Relaxed structures: NiPt

A uniaxial stress strained NiPt along [001]. Positive strain is tensile. Indices refer to the conventional cell of the ordered crystal (P2). On the cubic axes of the simpler crystal in which Ni and Pt aren't told apart, [001] is of the type <211>. The atoms and the rest of the lattice relaxed, so that the only stress is the imposed one.

NiPt (P2), -1.6% uniaxial strain along [001], spin-polarized, relaxed in PBE (VASP):
{"group": "P2", "cell": {"a": 4.556, "b": 5.415, "c": 4.575, "beta": 108.1}, "sites": [["Ni", "1a", 0, 0.002, 0], ["Ni", "1b", 0, 0.2482, 0.5], ["Ni", "1d", 0.5, 0.0072, 0.5], ["Ni", "1d", 0.5, 0.4943, 0.5], ["Pt", "1a", 0, 0.4897, 0], ["Pt", "1b", 0, 0.7638, 0.5], ["Pt", "1c", 0.5, 0.2421, 0], ["Pt", "1c", 0.5, 0.7526, 0]]}

NiPt (P2), -0.8% uniaxial strain along [001], spin-polarized, relaxed in PBE (VASP):
{"group": "P2", "cell": {"a": 4.579, "b": 5.393, "c": 4.593, "beta": 108.46}, "sites": [["Ni", "1a", 0, 0.9982, 0], ["Ni", "1c", 0.5, 0.7513, 0], ["Ni", "1d", 0.5, 0.5052, 0.5], ["Ni", "1d", 0.5, 0.9936, 0.5], ["Pt", "1a", 0, 0.5103, 0], ["Pt", "1b", 0, 0.2479, 0.5], ["Pt", "1b", 0, 0.7574, 0.5], ["Pt", "1c", 0.5, 0.2362, 0]]}

NiPt (P2), +0.8% uniaxial strain along [001], spin-polarized, relaxed in PBE (VASP):
{"group": "P2", "cell": {"a": 4.583, "b": 5.359, "c": 4.667, "beta": 109.18}, "sites": [["Ni", "1a", 0, 0.9985, 0], ["Ni", "1c", 0.5, 0.7505, 0], ["Ni", "1d", 0.5, 0.5044, 0.5], ["Ni", "1d", 0.5, 0.995, 0.5], ["Pt", "1a", 0, 0.5104, 0], ["Pt", "1b", 0, 0.2487, 0.5], ["Pt", "1b", 0, 0.7565, 0.5], ["Pt", "1c", 0.5, 0.2361, 0]]}

NiPt (P2), +1.6% uniaxial strain along [001], spin-polarized, relaxed in PBE (VASP):
{"group": "P2", "cell": {"a": 4.583, "b": 5.345, "c": 4.704, "beta": 109.52}, "sites": [["Ni", "1a", 0, 0.9987, 0], ["Ni", "1c", 0.5, 0.7502, 0], ["Ni", "1d", 0.5, 0.5041, 0.5], ["Ni", "1d", 0.5, 0.9957, 0.5], ["Pt", "1a", 0, 0.5104, 0], ["Pt", "1b", 0, 0.249, 0.5], ["Pt", "1b", 0, 0.7561, 0.5], ["Pt", "1c", 0.5, 0.236, 0]]}

NiPt (P2), +1.6% uniaxial strain along [001], other dimensions held, spin-polarized, relaxed in PBE (VASP):
{"group": "P2", "cell": {"a": 4.589, "b": 5.375, "c": 4.704, "beta": 109.1}, "sites": [["Ni", "1a", 0, 0.9985, 0], ["Ni", "1c", 0.5, 0.7505, 0], ["Ni", "1d", 0.5, 0.5041, 0.5], ["Ni", "1d", 0.5, 0.9956, 0.5], ["Pt", "1a", 0, 0.5105, 0], ["Pt", "1b", 0, 0.2487, 0.5], ["Pt", "1b", 0, 0.7561, 0.5], ["Pt", "1c", 0.5, 0.236, 0]]}
